Relaxed structures: Li2VCrO4

A uniaxial stress strained Li2VCrO4 along [001]. Positive strain is tensile. Indices refer to the conventional cell of the ordered crystal (C2/m). On the hexagonal axes of the simpler crystal in which V and Cr aren't told apart, [001] is of the type <10-10>. The atoms and the rest of the lattice relaxed, so that the only stress is the imposed one.

Li2VCrO4 (C2/m), spin-polarized, relaxed in PBE (VASP):
{"group": "C2/m", "cell": {"a": 9.935, "b": 2.903, "c": 4.97, "beta": 99.27}, "sites": [["Cr", "2c", 0, 0, 0.5], ["Li", "4i", 0.2491, 0.5, 0.7453], ["O", "4i", 0.1155, 0.5, 0.3778], ["O", "4i", 0.1166, 0, 0.8737], ["V", "2b", 0, 0.5, 0]]}

Li2VCrO4 (C2/m), -3% uniaxial strain along [001], spin-polarized, relaxed in PBE (VASP):
{"group": "C2/m", "cell": {"a": 9.995, "b": 2.918, "c": 4.82, "beta": 98.94}, "sites": [["Cr", "2c", 0, 0, 0.5], ["Li", "4i", 0.2496, 0.5, 0.7465], ["O", "4i", 0.1163, 0.5, 0.3813], ["O", "4i", 0.1173, 0, 0.8779], ["V", "2b", 0, 0.5, 0]]}

Li2VCrO4 (C2/m), -1.5% uniaxial strain along [001], spin-polarized, relaxed in PBE (VASP):
{"group": "C2/m", "cell": {"a": 9.966, "b": 2.911, "c": 4.895, "beta": 99.15}, "sites": [["Cr", "2c", 0, 0, 0.5], ["Li", "4i", 0.2494, 0.5, 0.746], ["O", "4i", 0.1159, 0.5, 0.3796], ["O", "4i", 0.117, 0, 0.876], ["V", "2b", 0, 0.5, 0]]}

Li2VCrO4 (C2/m), +1.5% uniaxial strain along [001], spin-polarized, relaxed in PBE (VASP):
{"group": "C2/m", "cell": {"a": 9.903, "b": 2.896, "c": 5.044, "beta": 99.28}, "sites": [["Cr", "2c", 0, 0, 0.5], ["Li", "4i", 0.2489, 0.5, 0.7444], ["O", "4i", 0.1152, 0.5, 0.3757], ["O", "4i", 0.116, 0, 0.8711], ["V", "2b", 0, 0.5, 0]]}

Li2VCrO4 (C2/m), +3% uniaxial strain along [001], spin-polarized, relaxed in PBE (VASP):
{"group": "C2/m", "cell": {"a": 9.867, "b": 2.89, "c": 5.119, "beta": 99.16}, "sites": [["Cr", "2c", 0, 0, 0.5], ["Li", "4i", 0.2486, 0.5, 0.7431], ["O", "4i", 0.1148, 0.5, 0.3735], ["O", "4i", 0.1154, 0, 0.8683], ["V", "2b", 0, 0.5, 0]]}

Li2VCrO4 (C2/m), +3% uniaxial strain along [001], other dimensions held, spin-polarized, relaxed in PBE (VASP):
{"group": "C2/m", "cell": {"a": 9.944, "b": 2.903, "c": 5.119, "beta": 99.54}, "sites": [["Cr", "2c", 0, 0, 0.5], ["Li", "4i", 0.2485, 0.5, 0.7436], ["O", "4i", 0.1141, 0.5, 0.375], ["O", "4i", 0.1148, 0, 0.8699], ["V", "2b", 0, 0.5, 0]]}
